Relaxed structures: La3Co2Ni4

Films of La3Co2Ni4 with (010) faces were cut to different thicknesses. Each has the bulk's composition, and bare surfaces. Indices refer to the conventional cell of the ordered crystal (C2/m). On the hexagonal axes of the simpler crystal in which Co and Ni aren't told apart, (010) is of the type {11-20}. The in-plane lattice was held at the bulk's, and all atoms relaxed.

La3Co2Ni4 (C2/m), relaxed in PBEsol:
{"group": "C2/m", "cell": {"a": 10.606, "b": 3.952, "c": 7.949, "beta": 99.58}, "sites": [["Co", "4i", 0.1106, 0.5, 0.2775], ["La", "2a", 0, 0, 0], ["La", "4i", 0.1673, 0.5, 0.6652], ["Ni", "4i", 0.0557, 0, 0.3868], ["Ni", "4i", 0.2211, 0.5, 0.0574]]}

La3Co2Ni4 (C2/m), relaxed in r2SCAN+rVV10:
{"group": "C2/m", "cell": {"a": 10.714, "b": 3.958, "c": 7.993, "beta": 98.78}, "sites": [["Co", "4i", 0.1108, 0.5, 0.2775], ["La", "2a", 0, 0, 0], ["La", "4i", 0.1673, 0.5, 0.6652], ["Ni", "4i", 0.0559, 0, 0.3866], ["Ni", "4i", 0.2211, 0.5, 0.0575]]}

The (010) surface of La3Co2Ni4 (C2/m), 4.0 Å film, spin-polarized, relaxed in r2SCAN:
18
Lattice="8.0286 0.0609 0 -1.703 10.6342 0 0 0 14.9763" pbc="T T F"
La -0.852 5.317 6.247
Co 1.179 0.359 6.3
Co 5.147 10.336 6.3
Ni 7.621 1.997 6.637
Ni -1.295 8.699 6.637
La 5.015 2.115 6.686
La 1.311 8.58 6.686
Ni 4.202 4.764 7.228
Ni 2.124 5.932 7.228
Ni 2.975 0.614 7.748
Ni 3.351 10.081 7.748
La 2.162 3.263 8.29
Ni -0.444 3.381 8.34
Ni 6.77 7.314 8.34
La 4.163 7.432 8.29
La 0 0 8.729
Co 5.998 5.019 8.677
Co 0.327 5.676 8.677

The (010) surface of La3Co2Ni4 (C2/m), 4.0 Å film, spin-polarized, relaxed in PBEsol:
18
Lattice="7.9489 0 0 -1.7655 10.4577 0 0 0 14.9763" pbc="T T F"
La -0.883 5.229 6.191
Co 1.157 0.309 6.499
Co 5.027 10.148 6.499
Ni 7.565 1.951 6.595
Ni -1.382 8.507 6.595
La 4.987 2.005 6.695
La 1.197 8.453 6.695
Ni 4.115 4.649 7.093
Ni 2.069 5.809 7.093
Ni 2.952 0.58 7.884
Ni 3.232 9.878 7.884
La 2.08 3.224 8.281
La 4.104 7.234 8.281
Ni -0.499 3.278 8.382
Ni 6.683 7.18 8.382
Co 5.909 4.919 8.478
Co 0.274 5.538 8.478
La 0 0 8.785

The (010) surface of La3Co2Ni4 (C2/m), 4.0 Å film, spin-polarized, relaxed in r2SCAN+rVV10:
18
Lattice="7.9926 0.0533 0 -1.705 10.577 0 0 0 14.9763" pbc="T T F"
La -0.853 5.289 6.248
Co 1.175 0.356 6.292
Co 5.112 10.274 6.292
Ni 7.592 1.986 6.631
Ni -1.304 8.645 6.631
La 4.983 2.101 6.673
La 1.304 8.529 6.673
Ni 4.184 4.737 7.223
Ni 2.103 5.893 7.223
Ni 2.956 0.605 7.754
Ni 3.332 10.025 7.754
La 2.157 3.24 8.304
Ni -0.452 3.356 8.345
Ni 6.739 7.274 8.345
La 4.131 7.39 8.304
La 0 0 8.728
Co 5.965 4.986 8.685
Co 0.323 5.645 8.685

The (010) surface of La3Co2Ni4 (C2/m), 5.9 Å film, spin-polarized, relaxed in r2SCAN:
27
Lattice="8.0286 0.0609 0 -1.703 10.6342 0 0 0 16.9525" pbc="T T F"
La -0.852 5.317 6.437
La 5.12 1.852 6.473
Ni -0.003 2.364 6.543
Ni 6.328 8.331 6.543
La 1.206 8.843 6.473
Co 1.993 1.212 6.556
Ni 4.151 4.757 6.596
Ni 2.175 5.938 6.596
Co 4.333 9.483 6.556
La 0 0 8.476
Ni 3.05 0.693 8.476
Ni 7.06 3.053 8.476
La 2.066 3.571 8.476
Co 5.149 4.195 8.476
Co 1.177 6.5 8.476
La 4.26 7.124 8.476
Ni -0.735 7.642 8.476
Ni 3.275 10.002 8.476
Co 1.993 1.212 10.397
Ni -0.003 2.364 10.41
Ni 4.151 4.757 10.356
Ni 2.175 5.938 10.356
Ni 6.328 8.331 10.41
Co 4.333 9.483 10.397
La 5.12 1.852 10.479
La -0.852 5.317 10.515
La 1.206 8.843 10.479

The (010) surface of La3Co2Ni4 (C2/m), 5.9 Å film, spin-polarized, relaxed in r2SCAN+rVV10:
27
Lattice="7.9926 0.0533 0 -1.705 10.577 0 0 0 16.9525" pbc="T T F"
La -0.853 5.289 6.434
La 5.095 1.836 6.47
Ni -0.006 2.35 6.542
Ni 6.293 8.28 6.542
La 1.192 8.795 6.47
Co 1.985 1.202 6.557
Ni 4.129 4.725 6.595
Ni 2.158 5.905 6.595
Co 4.302 9.428 6.557
La 0 0 8.476
Ni 3.037 0.686 8.476
Ni 7.03 3.031 8.476
La 2.053 3.551 8.476
Co 5.12 4.165 8.476
Co 1.167 6.465 8.476
La 4.235 7.08 8.476
Ni -0.742 7.599 8.476
Ni 3.251 9.944 8.476
Co 1.985 1.202 10.396
Ni -0.006 2.35 10.41
Ni 4.129 4.725 10.358
Ni 2.158 5.905 10.358
Ni 6.293 8.28 10.41
Co 4.302 9.428 10.396
La 5.095 1.836 10.482
La -0.853 5.289 10.518
La 1.192 8.795 10.482

The (010) surface of La3Co2Ni4 (C2/m), 7.9 Å film, relaxed in r2SCAN:
36
Lattice="8.0286 0.0609 0 -1.703 10.6342 0 0 0 18.9288" pbc="T T F"
La 5.051 1.689 6.515
La -0.852 5.317 6.537
La 1.275 9.006 6.515
Ni 0.18 2.222 6.587
Ni 4.139 4.73 6.555
Ni 2.187 5.966 6.555
Ni 6.145 8.473 6.587
Co 2.17 1.087 6.799
Co 4.155 9.608 6.799
La 2.115 3.514 8.288
Co 5.26 4.148 8.343
Co 1.065 6.547 8.343
La 4.211 7.181 8.288
La 0 0 8.425
Ni 7.115 2.987 8.439
Ni -0.789 7.709 8.439
Ni 3.042 0.579 8.752
Ni 3.283 10.116 8.752
Ni 4.135 4.799 10.177
Ni 2.191 5.896 10.177
Ni 0.062 2.391 10.49
La -0.852 5.317 10.504
Ni 6.263 8.304 10.49
Co 1.917 1.23 10.586
La 5.062 1.864 10.641
La 1.263 8.831 10.641
Co 4.409 9.465 10.586
Co 5.007 4.291 12.13
Co 1.319 6.404 12.13
Ni 6.997 3.156 12.342
Ni -0.671 7.539 12.342
La 0 0 12.392
Ni 3.038 0.648 12.374
La 2.126 3.689 12.414
La 4.199 7.006 12.414
Ni 3.287 10.047 12.374

The (010) surface of La3Co2Ni4 (C2/m), 7.9 Å film, relaxed in PBEsol:
36
Lattice="7.9489 0 0 -1.7655 10.4577 0 0 0 18.9288" pbc="T T F"
La 4.984 1.633 6.549
La 1.2 8.824 6.549
Ni 0.135 2.185 6.574
Ni 4.07 4.618 6.55
La -0.883 5.229 6.567
Ni 2.114 5.84 6.55
Ni 6.048 8.273 6.574
Co 2.134 1.048 6.774
Co 4.049 9.409 6.774
La 2.067 3.437 8.296
La 4.117 7.02 8.296
La 0 0 8.425
Ni 7.024 2.879 8.449
Co 5.166 4.028 8.358
Co 1.018 6.429 8.358
Ni -0.841 7.579 8.449
Ni 3.007 0.55 8.737
Ni 3.176 9.908 8.737
Ni 4.059 4.679 10.192
Ni 2.124 5.779 10.192
Ni 0.042 2.35 10.48
La -0.883 5.229 10.504
Ni 6.142 8.108 10.48
Co 1.9 1.201 10.571
La 4.999 1.791 10.632
La 1.184 8.666 10.632
Co 4.283 9.257 10.571
Co 4.932 4.18 12.155
Co 1.252 6.277 12.155
La 0 0 12.361
Ni 2.997 0.611 12.379
Ni 6.931 3.044 12.355
La 2.082 3.595 12.38
La 4.101 6.862 12.38
Ni -0.747 7.414 12.355
Ni 3.187 9.846 12.379

The (010) surface of La3Co2Ni4 (C2/m), 7.9 Å film, relaxed in r2SCAN+rVV10:
36
Lattice="7.9926 0.0533 0 -1.705 10.577 0 0 0 18.9288" pbc="T T F"
La 5.027 1.681 6.512
La -0.853 5.289 6.534
La 1.26 8.95 6.512
Ni 0.168 2.214 6.586
Ni 4.118 4.698 6.56
Ni 2.17 5.932 6.56
Ni 6.12 8.416 6.586
Co 2.155 1.083 6.796
Co 4.132 9.547 6.796
La 2.101 3.493 8.297
La 4.187 7.137 8.297
La 0 0 8.429
Ni 7.079 2.964 8.444
Co 5.23 4.121 8.353
Co 1.058 6.509 8.353
Ni -0.792 7.667 8.444
Ni 3.028 0.574 8.744
Ni 3.26 10.057 8.744
Ni 4.112 4.768 10.184
Ni 2.175 5.862 10.184
Ni 0.061 2.378 10.485
La -0.853 5.289 10.5
Ni 6.227 8.252 10.485
Co 1.91 1.221 10.576
La 5.039 1.849 10.632
La 1.248 8.782 10.632
Co 4.377 9.409 10.576
Co 4.985 4.259 12.132
Co 1.303 6.372 12.132
Ni 6.972 3.127 12.343
Ni -0.685 7.503 12.343
La 0 0 12.395
Ni 3.023 0.644 12.368
La 2.113 3.661 12.417
La 4.175 6.969 12.417
Ni 3.265 9.987 12.368
